Relaxed structures: Mn2Co3Al

In Mn2Co3Al, every Al atom was replaced by Ga, In or Sn. Each began in the structure of Mn2Co3Al, and the atoms and the lattice relaxed within its symmetry.

Mn2Co3Sn (Cmmm), spin-polarized, relaxed in r2SCAN (VASP):
{"group": "Cmmm", "cell": {"a": 4.111, "b": 12.331, "c": 3.014}, "sites": [["Co", "2c", 0, 0.5, 0.5], ["Co", "4j", 0, 0.1729, 0.5], ["Mn", "4i", 0, 0.3309, 0], ["Sn", "2a", 0, 0, 0]]}

Mn2Co3In (Cmmm), held on the lattice of Mn2Co3Al, spin-polarized, relaxed in PBEsol (VASP):
{"group": "Cmmm", "cell": {"a": 3.952, "b": 11.866, "c": 2.842}, "sites": [["Co", "2c", 0, 0.5, 0.5], ["Co", "4j", 0, 0.1777, 0.5], ["In", "2a", 0, 0, 0], ["Mn", "4i", 0, 0.3338, 0]]}
